Relaxed structures: Pt4GeSi

In Pt4GeSi, every Pt atom was replaced by Co, Ni or Pd. Each began in the structure of Pt4GeSi, and the atoms and the lattice relaxed within its symmetry.

Pt4GeSi (P4/mmm), relaxed in PBEsol (our DFT code):
{"group": "P4/mmm", "cell": {"a": 3.934, "c": 6.159}, "sites": [["Ge", "1a", 0, 0, 0], ["Pt", "4i", 0, 0.5, 0.2608], ["Si", "1d", 0.5, 0.5, 0.5]]}

Pt4GeSi (P4/mmm), relaxed in AM05 (VASP):
{"group": "P4/mmm", "cell": {"a": 3.931, "c": 6.129}, "sites": [["Ge", "1a", 0, 0, 0], ["Pt", "4i", 0, 0.5, 0.2605], ["Si", "1d", 0.5, 0.5, 0.5]]}

Pt4GeSi (P4/mmm), relaxed in MS0 (VASP):
{"group": "P4/mmm", "cell": {"a": 3.925, "c": 6.085}, "sites": [["Ge", "1a", 0, 0, 0], ["Pt", "4i", 0, 0.5, 0.2597], ["Si", "1d", 0.5, 0.5, 0.5]]}

Co4GeSi (P4/mmm), spin-polarized, relaxed in PBEsol (our DFT code):
{"group": "P4/mmm", "cell": {"a": 3.725, "c": 5.309}, "sites": [["Co", "4i", 0, 0.5, 0.2597], ["Ge", "1a", 0, 0, 0], ["Si", "1d", 0.5, 0.5, 0.5]]}

Co4GeSi (P4/mmm), spin-polarized, relaxed in AM05 (VASP):
{"group": "P4/mmm", "cell": {"a": 3.721, "c": 5.303}, "sites": [["Co", "4i", 0, 0.5, 0.2596], ["Ge", "1a", 0, 0, 0], ["Si", "1d", 0.5, 0.5, 0.5]]}

Co4GeSi (P4/mmm), spin-polarized, relaxed in MS0 (VASP) (doubtful):
{"group": "P4/mmm", "cell": {"a": 3.76, "c": 5.307}, "sites": [["Co", "4i", 0, 0.5, 0.2626], ["Ge", "1a", 0, 0, 0], ["Si", "1d", 0.5, 0.5, 0.5]]}

Co4GeSi (P4/mmm), spin-polarized, relaxed in HSE06 (our DFT code) (doubtful):
{"group": "P4/mmm", "cell": {"a": 3.904, "c": 5.27}, "sites": [["Co", "4i", 0, 0.5, 0.2588], ["Ge", "1a", 0, 0, 0], ["Si", "1d", 0.5, 0.5, 0.5]]}

Ni4GeSi (P4/mmm), relaxed in PBEsol (our DFT code):
{"group": "P4/mmm", "cell": {"a": 3.623, "c": 5.745}, "sites": [["Ge", "1a", 0, 0, 0], ["Ni", "4i", 0, 0.5, 0.2616], ["Si", "1d", 0.5, 0.5, 0.5]]}

Ni4GeSi (P4/mmm), relaxed in AM05 (VASP):
{"group": "P4/mmm", "cell": {"a": 3.619, "c": 5.748}, "sites": [["Ge", "1a", 0, 0, 0], ["Ni", "4i", 0, 0.5, 0.2615], ["Si", "1d", 0.5, 0.5, 0.5]]}

Ni4GeSi (P4/mmm), relaxed in MS0 (VASP):
{"group": "P4/mmm", "cell": {"a": 3.657, "c": 5.587}, "sites": [["Ge", "1a", 0, 0, 0], ["Ni", "4i", 0, 0.5, 0.2605], ["Si", "1d", 0.5, 0.5, 0.5]]}

Ni4GeSi (P4/mmm), relaxed in HSE06 (our DFT code):
{"group": "P4/mmm", "cell": {"a": 3.628, "c": 5.737}, "sites": [["Ge", "1a", 0, 0, 0], ["Ni", "4i", 0, 0.5, 0.2627], ["Si", "1d", 0.5, 0.5, 0.5]]}

Pd4GeSi (P4/mmm), relaxed in PBEsol (our DFT code):
{"group": "P4/mmm", "cell": {"a": 3.944, "c": 6.026}, "sites": [["Ge", "1a", 0, 0, 0], ["Pd", "4i", 0, 0.5, 0.2598], ["Si", "1d", 0.5, 0.5, 0.5]]}

Pd4GeSi (P4/mmm), relaxed in AM05 (VASP):
{"group": "P4/mmm", "cell": {"a": 3.941, "c": 6.019}, "sites": [["Ge", "1a", 0, 0, 0], ["Pd", "4i", 0, 0.5, 0.2598], ["Si", "1d", 0.5, 0.5, 0.5]]}

Pd4GeSi (P4/mmm), relaxed in MS0 (VASP):
{"group": "P4/mmm", "cell": {"a": 3.95, "c": 5.983}, "sites": [["Ge", "1a", 0, 0, 0], ["Pd", "4i", 0, 0.5, 0.2592], ["Si", "1d", 0.5, 0.5, 0.5]]}

Co4GeSi (P4/mmm), held on the lattice of Pt4GeSi, spin-polarized, relaxed in PBEsol (our DFT code):
{"group": "P4/mmm", "cell": {"a": 3.934, "c": 6.159}, "sites": [["Co", "4i", 0, 0.5, 0.2745], ["Ge", "1a", 0, 0, 0], ["Si", "1d", 0.5, 0.5, 0.5]]}

Co4GeSi (P4/mmm), held on the lattice of Pt4GeSi, spin-polarized, relaxed in AM05 (VASP):
{"group": "P4/mmm", "cell": {"a": 3.93, "c": 6.134}, "sites": [["Co", "4i", 0, 0.5, 0.2742], ["Ge", "1a", 0, 0, 0], ["Si", "1d", 0.5, 0.5, 0.5]]}

Co4GeSi (P4/mmm), held on the lattice of Pt4GeSi, spin-polarized, relaxed in MS0 (VASP) (doubtful):
{"group": "P4/mmm", "cell": {"a": 3.925, "c": 6.086}, "sites": [["Co", "4i", 0, 0.5, 0.2594], ["Ge", "1a", 0, 0, 0], ["Si", "1d", 0.5, 0.5, 0.5]]}
